Relaxed structures: CdZn3Te4

In CdZn3Te4, a fraction x of the Zn atoms was replaced by Mg. Every composition used one cell of 8 atoms with 3 of these sites, and the atoms and the lattice relaxed.

CdZn3Te4 (Pm), relaxed in PBEsol (our DFT code):
{"group": "Pm", "cell": {"a": 7.164, "b": 4.345, "c": 7.553, "beta": 90.03}, "sites": [["Cd", "1b", 0.0041, 0.5, 0.336], ["Te", "1a", 0.37, 0, 0.8321], ["Te", "1a", 0.8646, 0, 0.1514], ["Te", "1b", 0.3932, 0.5, 0.335], ["Te", "1b", 0.8687, 0.5, 0.6807], ["Zn", "1a", 0.0011, 0, 0.8319], ["Zn", "1a", 0.4984, 0, 0.1616], ["Zn", "1b", 0.4999, 0.5, 0.6714]]}

CdZn3Te4 (Pm), relaxed in r2SCAN+D3(BJ) (our DFT code):
{"group": "Pm", "cell": {"a": 7.189, "b": 4.352, "c": 7.573, "beta": 90.04}, "sites": [["Cd", "1b", 0.0048, 0.5, 0.3361], ["Te", "1a", 0.3695, 0, 0.8323], ["Te", "1a", 0.8643, 0, 0.1509], ["Te", "1b", 0.3938, 0.5, 0.3351], ["Te", "1b", 0.8682, 0.5, 0.6807], ["Zn", "1a", 0.0009, 0, 0.8319], ["Zn", "1a", 0.4987, 0, 0.1614], ["Zn", "1b", 0.4999, 0.5, 0.6716]]}

CdMgZn2Te4 (Pm), relaxed in PBEsol (our DFT code):
{"group": "Pm", "cell": {"a": 7.316, "b": 4.413, "c": 7.621, "beta": 90.01}, "sites": [["Cd", "1b", 0.0052, 0.5, 0.3344], ["Mg", "1a", 0.0039, 0, 0.8321], ["Te", "1a", 0.3856, 0, 0.8329], ["Te", "1a", 0.859, 0, 0.1639], ["Te", "1b", 0.3884, 0.5, 0.3332], ["Te", "1b", 0.8592, 0.5, 0.6703], ["Zn", "1a", 0.4994, 0, 0.1663], ["Zn", "1b", 0.4994, 0.5, 0.6669]]}

CdMgZn2Te4 (Pm), relaxed in r2SCAN+D3(BJ) (our DFT code):
{"group": "Pm", "cell": {"a": 7.329, "b": 4.419, "c": 7.635, "beta": 90.02}, "sites": [["Cd", "1b", 0.0058, 0.5, 0.3346], ["Mg", "1a", 0.003, 0, 0.832], ["Te", "1a", 0.3831, 0, 0.8327], ["Te", "1a", 0.8593, 0, 0.1625], ["Te", "1b", 0.3895, 0.5, 0.3333], ["Te", "1b", 0.8599, 0.5, 0.6716], ["Zn", "1a", 0.4997, 0, 0.1656], ["Zn", "1b", 0.4998, 0.5, 0.6676]]}

CdMgZn2Te4 (Pm), relaxed in LDA (CP2K):
{"group": "Pm", "cell": {"a": 7.281, "b": 4.384, "c": 7.568, "beta": 90.05}, "sites": [["Cd", "1b", 0.006, 0.5, 0.6669], ["Mg", "1a", 0.0053, 0, 0.1698], ["Te", "1a", 0.3866, 0, 0.1658], ["Te", "1a", 0.8583, 0, 0.8368], ["Te", "1b", 0.3887, 0.5, 0.6658], ["Te", "1b", 0.8577, 0.5, 0.3308], ["Zn", "1a", 0.4992, 0, 0.832], ["Zn", "1b", 0.4982, 0.5, 0.3322]]}

CdMg2ZnTe4 (Pm), relaxed in PBEsol (our DFT code):
{"group": "Pm", "cell": {"a": 7.364, "b": 4.482, "c": 7.796, "beta": 90.01}, "sites": [["Cd", "1b", 0.0013, 0.5, 0.6609], ["Mg", "1a", 0.0027, 0, 0.1723], ["Mg", "1a", 0.4981, 0, 0.8345], ["Te", "1a", 0.3827, 0, 0.1792], ["Te", "1a", 0.8759, 0, 0.8384], ["Te", "1b", 0.3822, 0.5, 0.6528], ["Te", "1b", 0.8579, 0.5, 0.3295], ["Zn", "1b", 0.4992, 0.5, 0.3325]]}

CdMg2ZnTe4 (Pm), relaxed in r2SCAN+D3(BJ) (our DFT code):
{"group": "Pm", "cell": {"a": 7.376, "b": 4.485, "c": 7.795, "beta": 90.01}, "sites": [["Cd", "1b", 0.0021, 0.5, 0.339], ["Mg", "1a", 0.0022, 0, 0.828], ["Mg", "1a", 0.4987, 0, 0.1651], ["Te", "1a", 0.3807, 0, 0.8221], ["Te", "1a", 0.8746, 0, 0.1603], ["Te", "1b", 0.384, 0.5, 0.3456], ["Te", "1b", 0.8585, 0.5, 0.672], ["Zn", "1b", 0.4992, 0.5, 0.6678]]}

CdMg2ZnTe4 (Pm), relaxed in LDA (CP2K):
{"group": "Pm", "cell": {"a": 7.343, "b": 4.459, "c": 7.749, "beta": 90.0}, "sites": [["Cd", "1b", 0.0013, 0.5, 0.661], ["Mg", "1a", 0.0038, 0, 0.1732], ["Mg", "1a", 0.4992, 0, 0.8336], ["Te", "1a", 0.3833, 0, 0.1797], ["Te", "1a", 0.8765, 0, 0.8386], ["Te", "1b", 0.3814, 0.5, 0.6518], ["Te", "1b", 0.856, 0.5, 0.3299], ["Zn", "1b", 0.4984, 0.5, 0.3322]]}

CdMg3Te4 (Pm), relaxed in r2SCAN+D3(BJ) (our DFT code):
{"group": "Pm", "cell": {"a": 7.451, "b": 4.565, "c": 7.891, "beta": 90.01}, "sites": [["Cd", "1b", 0.0014, 0.5, 0.3342], ["Mg", "1a", 0.0009, 0, 0.8322], ["Mg", "1a", 0.498, 0, 0.1656], ["Mg", "1b", 0.499, 0.5, 0.668], ["Te", "1a", 0.3745, 0, 0.8326], ["Te", "1a", 0.8721, 0, 0.1627], ["Te", "1b", 0.381, 0.5, 0.3336], ["Te", "1b", 0.8733, 0.5, 0.6712]]}

CdMg3Te4 (Pm), relaxed in LDA (CP2K):
{"group": "Pm", "cell": {"a": 7.435, "b": 4.552, "c": 7.857, "beta": 90.02}, "sites": [["Cd", "1b", 0.0005, 0.5, 0.6634], ["Mg", "1a", 0.0004, 0, 0.1637], ["Mg", "1a", 0.4993, 0, 0.8361], ["Mg", "1b", 0.4998, 0.5, 0.3371], ["Te", "1a", 0.3751, 0, 0.1698], ["Te", "1a", 0.8734, 0, 0.8318], ["Te", "1b", 0.3773, 0.5, 0.6699], ["Te", "1b", 0.8742, 0.5, 0.3281]]}
